Relaxed structures: ScSb3Se4Te2

One point defect at a time was put into ScSb3Se4Te2: Sb vacancy (site 2 of 3); Sb vacancy (site 3 of 3); Te vacancy (site 1 of 2). The perfect cell has 30 atoms. Its lattice was held, and the atoms relaxed.

ScSb3Se4Te2 (P1), relaxed in r2SCAN+D3(BJ):
30
Lattice="7.098 -4.0488 -0.0174 -4.7077 0 -9.7997 7.098 8.0975 -0.0174" pbc="T T T"
Se 2.265 -0.001 -9.796
Se 2.265 4.047 -9.796
Se 9.363 4.047 -9.814
Sb 1.159 -2.025 -7.981
Sb 1.159 2.023 -7.981
Sb 8.257 2.023 -7.998
Sb 4.751 0.002 -7.754
Sb 4.751 4.051 -7.754
Sb -2.347 0.002 -7.736
Te 3.531 -2.021 -6.085
Te 0.029 -0.001 -6.125
Te 7.127 -0.001 -6.142
Te 3.531 2.027 -6.085
Te 7.127 4.047 -6.142
Te 3.531 6.076 -6.085
Se 9.559 4.05 -3.152
Se 5.881 -2.024 -3.083
Se 2.461 0.001 -3.134
Se 5.881 2.024 -3.083
Se 2.461 4.05 -3.134
Se 5.881 6.073 -3.083
Sb 1.152 2.029 -1.792
Sb 8.25 2.029 -1.809
Sb 8.25 6.077 -1.809
Sc 4.781 -0.002 -1.623
Sc 4.781 4.047 -1.623
Sc 11.879 4.047 -1.641
Se 10.781 2.02 -0.06
Se 3.683 -2.028 -0.042
Se 3.683 2.02 -0.042

ScSb3Se4Te2 (P1), relaxed in rVV10:
30
Lattice="7.2286 -4.1332 -0.0165 -4.7955 0 -9.7756 7.2286 8.2664 -0.0165" pbc="T T T"
Se 2.307 -0.002 -9.788
Se 2.307 4.131 -9.788
Se 9.535 4.131 -9.805
Sb 1.188 -2.067 -7.879
Sb 1.188 2.066 -7.879
Sb 8.416 2.066 -7.895
Sb -2.388 0.003 -7.708
Sb 4.84 0.003 -7.724
Sb 4.84 4.136 -7.724
Te 3.605 -2.063 -6.006
Te 0.02 -0.001 -6.021
Te 7.249 -0.001 -6.038
Te 3.605 2.07 -6.006
Te 7.249 4.132 -6.038
Te 3.605 6.203 -6.006
Se 2.536 0 -3.201
Se 2.536 4.133 -3.201
Se 9.765 4.133 -3.217
Se 5.95 -2.066 -3.131
Se 5.95 2.068 -3.131
Se 5.95 6.201 -3.131
Sb 1.181 2.071 -1.826
Sb 8.41 2.071 -1.842
Sb 8.41 6.205 -1.842
Sc 4.867 -0.002 -1.651
Sc 4.867 4.131 -1.651
Sc 12.096 4.131 -1.667
Se 3.739 -2.073 -0.065
Se 3.739 2.06 -0.065
Se 10.967 2.06 -0.082

ScSb3Se4Te2 (P1), relaxed in HSE06+D3(BJ):
30
Lattice="6.9803 -3.9911 -0.0171 -4.6291 0 -9.4622 6.9803 7.9823 -0.0171" pbc="T T T"
Se 2.25 -0.002 -9.466
Se 2.25 3.989 -9.466
Se 9.23 3.989 -9.483
Sb 8.13 1.997 -7.658
Sb 1.15 -1.995 -7.641
Sb 1.15 1.997 -7.641
Sb -2.31 0.003 -7.458
Sb 4.67 0.003 -7.475
Sb 4.67 3.994 -7.475
Te 3.479 -1.994 -5.793
Te 0.028 0 -5.823
Te 7.008 0 -5.841
Te 3.479 1.998 -5.793
Te 7.008 3.992 -5.841
Te 3.479 5.989 -5.793
Se 5.773 -1.996 -3.066
Se 2.424 -0.001 -3.12
Se 5.773 1.995 -3.066
Se 2.424 3.99 -3.12
Se 9.404 3.99 -3.137
Se 5.773 5.986 -3.066
Sb 1.137 1.997 -1.754
Sb 8.117 1.997 -1.771
Sb 8.117 5.988 -1.771
Sc 4.692 0 -1.603
Sc 4.692 3.991 -1.603
Sc 11.672 3.991 -1.62
Se 10.58 1.992 -0.062
Se 3.6 -2 -0.045
Se 3.6 1.992 -0.045

A neutral Sb vacancy (site 2 of 3) in ScSb3Se4Te2 (P1), 30-atom cell, relaxed in r2SCAN+D3(BJ):
29
Lattice="7.098 -4.0488 -0.0174 -4.7077 0 -9.7997 7.098 8.0975 -0.0174" pbc="T T T"
Se 2.215 -0.019 -9.755
Se -1.027 2.039 -9.807
Se 6.071 2.012 -9.797
Se 9.321 4.085 -9.773
Se 2.249 4.009 -9.719
Sb 1.116 -2.047 -8.164
Sb 8.275 2.045 -7.98
Sb 1.172 2.053 -8.036
Sb -2.329 -0.007 -7.684
Sb 4.736 0.003 -7.737
Sb 4.754 4.07 -7.728
Te 3.484 -2.021 -6.109
Te 0.031 -0.037 -6.134
Te 7.107 0.004 -6.147
Te 3.517 2.044 -6.075
Te 7.134 4.087 -6.148
Te 3.537 6.076 -6.015
Se 5.908 -2.037 -3.068
Se 2.514 0.069 -3.109
Se 5.931 2.036 -3.063
Se 2.453 4.024 -3.113
Se 9.538 4.01 -3.136
Se 5.831 6.039 -2.984
Sb 1.23 1.929 -1.867
Sb 8.343 2.131 -1.899
Sc 4.733 0.012 -1.675
Sc 11.833 3.939 -1.738
Sc 4.826 4.117 -1.656
Se 3.685 -2.032 -0.025

A neutral Sb vacancy (site 2 of 3) in ScSb3Se4Te2 (P1), 30-atom cell, relaxed in rVV10:
29
Lattice="7.2286 -4.1332 -0.0165 -4.7955 0 -9.7756 7.2286 8.2664 -0.0165" pbc="T T T"
Se 2.268 -0.022 -9.768
Se 6.205 2.068 -9.787
Se 2.298 4.126 -9.75
Sb 1.139 -2.102 -8.128
Sb 1.208 2.096 -7.956
Sb 8.459 2.093 -7.883
Sb 4.82 0.005 -7.665
Sb -2.369 0.002 -7.629
Sb 4.845 4.157 -7.643
Te 0.044 -0.036 -6.061
Te 7.251 0.009 -6.053
Te 3.557 -2.059 -6.008
Te 3.588 2.077 -5.951
Te 7.275 4.162 -6.049
Te 3.645 6.227 -5.866
Se 2.596 0.023 -3.184
Se 2.533 4.099 -3.176
Se 9.722 4.153 -3.19
Se 5.969 -2.087 -3.132
Se 6.006 2.081 -3.11
Se 5.802 6.171 -3.113
Sb 1.241 1.938 -1.914
Sb 8.491 2.193 -1.918
Sc 4.828 -0.001 -1.685
Sc 12.032 4.062 -1.739
Sc 4.9 4.18 -1.662
Se 3.728 -2.078 -0.072
Se 3.746 2.071 -0.036
Se 14.292 4.123 -0.043

A neutral Sb vacancy (site 3 of 3) in ScSb3Se4Te2 (P1), 30-atom cell, spin-polarized, relaxed in r2SCAN+D3(BJ):
29
Lattice="7.098 -4.0488 -0.0174 -4.7077 0 -9.7997 7.098 8.0975 -0.0174" pbc="T T T"
Sb 1.157 -1.924 -7.944
Sb 8.26 1.935 -7.929
Sb -2.258 0.045 -7.743
Sb 4.783 0.065 -7.698
Sb 4.735 4.008 -7.71
Te 7.184 -0.079 -6.229
Te 0.071 0.065 -6.212
Te 7.157 4.063 -6.173
Te 3.568 -1.989 -6.077
Te 3.487 2.046 -6.112
Te 3.543 6.08 -6.093
Se 5.889 -2.035 -3.089
Se 2.435 0.027 -3.138
Se 5.906 2.031 -3.074
Se 2.446 4.032 -3.123
Se 9.549 4.014 -3.115
Se 5.837 6.043 -3.085
Sb 8.218 1.998 -1.757
Sc 4.756 -0.003 -1.665
Sb 1.204 2.036 -1.693
Sc 11.867 4.064 -1.675
Sb 8.15 6.034 -1.737
Sc 4.775 4.022 -1.606
Se 3.686 -2.005 -0.053
Se 6.974 -0.037 -0.064
Se 3.569 2.001 -0.141
Se 10.803 2.029 -0.052
Se 14.085 4.067 -0.088
Se 6.977 4.049 -0.021

A neutral Sb vacancy (site 3 of 3) in ScSb3Se4Te2 (P1), 30-atom cell, spin-polarized, relaxed in rVV10:
29
Lattice="7.2286 -4.1332 -0.0165 -4.7955 0 -9.7756 7.2286 8.2664 -0.0165" pbc="T T T"
Sb 1.183 -1.947 -7.837
Sb 8.41 1.972 -7.835
Sb -2.298 0.06 -7.696
Sb 4.864 0.06 -7.661
Sb 4.815 4.094 -7.664
Te 7.287 -0.1 -6.089
Te 0.061 0.107 -6.068
Te 3.63 -2.029 -5.987
Te 3.496 2.085 -6.036
Te 7.257 4.138 -6.045
Te 3.622 6.214 -5.996
Se 2.537 0.001 -3.222
Se 2.551 4.125 -3.215
Se 9.756 4.098 -3.191
Se 5.934 -2.085 -3.14
Se 5.977 2.06 -3.137
Se 5.917 6.183 -3.142
Sb 8.385 2.043 -1.817
Sb 8.323 6.175 -1.785
Sc 4.853 -0.021 -1.675
Sb 1.239 2.08 -1.741
Sc 12.095 4.157 -1.689
Sc 4.869 4.106 -1.631
Se 3.679 2.051 -0.153
Se 3.738 -2.058 -0.081
Se 7.1 -0.035 -0.063
Se 10.998 2.059 -0.087
Se 14.336 4.138 -0.078
Se 7.11 4.131 -0.047

A neutral Te vacancy (site 1 of 2) in ScSb3Se4Te2 (P1), 30-atom cell, relaxed in r2SCAN+D3(BJ):
29
Lattice="7.098 -4.0488 -0.0174 -4.7077 0 -9.7997 7.098 8.0975 -0.0174" pbc="T T T"
Se 2.254 4.032 -9.793
Se 9.314 4.141 -9.7
Sb 1.184 -2.124 -8.088
Sb 8.302 1.966 -7.957
Sb 0.805 1.746 -7.864
Sb -2.046 0.134 -7.776
Sb 4.684 0.092 -7.714
Sb 4.698 4.03 -7.672
Te 3.596 -2.063 -6.173
Te 7.093 -0.07 -6.162
Te 7.149 4.044 -6.159
Te 3.655 6.172 -6.105
Te 3.452 2.028 -6.018
Se 2.452 0 -3.152
Se 5.91 -2.046 -3.136
Se 5.884 2.052 -3.088
Se 2.457 4.07 -3.136
Se 9.539 4.089 -3.143
Se 5.915 6.116 -3.089
Sb 1.153 2.05 -1.854
Sb 8.199 1.995 -1.755
Sb 8.278 6.004 -1.789
Sc 4.79 -0.017 -1.692
Sc 4.826 4.139 -1.641
Sc 11.85 4.069 -1.636
Se 3.686 -2.014 -0.089
Se 6.96 0.003 -0.056
Se 10.827 2.043 -0.067
Se 3.683 2.025 -0.049

A neutral Te vacancy (site 1 of 2) in ScSb3Se4Te2 (P1), 30-atom cell, relaxed in rVV10:
29
Lattice="7.2286 -4.1332 -0.0165 -4.7955 0 -9.7756 7.2286 8.2664 -0.0165" pbc="T T T"
Se 2.289 4.115 -9.77
Se 9.487 4.223 -9.684
Sb 1.222 -2.157 -7.994
Sb 0.873 1.798 -7.8
Sb 8.462 2.013 -7.839
Sb -2.082 0.111 -7.726
Sb 4.79 0.071 -7.69
Sb 4.79 4.107 -7.652
Te 3.667 -2.107 -6.084
Te 7.265 4.14 -6.053
Te 7.22 -0.072 -6.049
Te 3.499 2.051 -5.969
Te 3.734 6.292 -6.022
Se 5.971 -2.084 -3.167
Se 2.508 -0.002 -3.213
Se 2.532 4.155 -3.203
Se 9.745 4.167 -3.206
Se 5.952 2.101 -3.135
Se 5.982 6.251 -3.128
Sb 1.18 2.085 -1.885
Sb 8.364 2.046 -1.802
Sb 8.431 6.133 -1.82
Sc 4.871 -0.006 -1.712
Sc 4.907 4.227 -1.664
Sc 12.067 4.156 -1.65
Se 3.742 -2.047 -0.091
Se 7.084 0.013 -0.054
Se 3.744 2.065 -0.078
Se 11.008 2.086 -0.076

A neutral Te vacancy (site 1 of 2) in ScSb3Se4Te2 (P1), 30-atom cell, relaxed in HSE06+D3(BJ):
29
Lattice="6.9803 -3.9911 -0.0171 -4.6291 0 -9.4622 6.9803 7.9823 -0.0171" pbc="T T T"
Se 2.224 3.952 -9.434
Se 9.188 4.096 -9.35
Sb 1.175 -2.077 -7.722
Sb 0.815 1.732 -7.553
Sb 8.183 1.945 -7.616
Sb -2.004 0.122 -7.468
Sb 4.617 0.08 -7.446
Sb 4.63 3.97 -7.41
Te 3.543 -2.031 -5.866
Te 6.981 -0.065 -5.863
Te 7.03 3.985 -5.854
Te 3.392 1.996 -5.755
Te 3.607 6.082 -5.81
Se 5.799 -2.027 -3.117
Se 2.383 -0.018 -3.143
Se 5.783 2.02 -3.073
Se 2.424 4.017 -3.125
Se 9.375 4.038 -3.102
Se 5.808 6.032 -3.07
Sb 1.133 2.018 -1.819
Sc 4.692 -0.018 -1.674
Sb 8.078 1.967 -1.718
Sb 8.124 5.93 -1.735
Sc 11.656 4.018 -1.6
Sc 4.734 4.063 -1.62
Se 3.61 -1.979 -0.073
Se 6.856 -0.001 -0.062
Se 3.598 2.008 -0.067
Se 10.624 2.016 -0.061
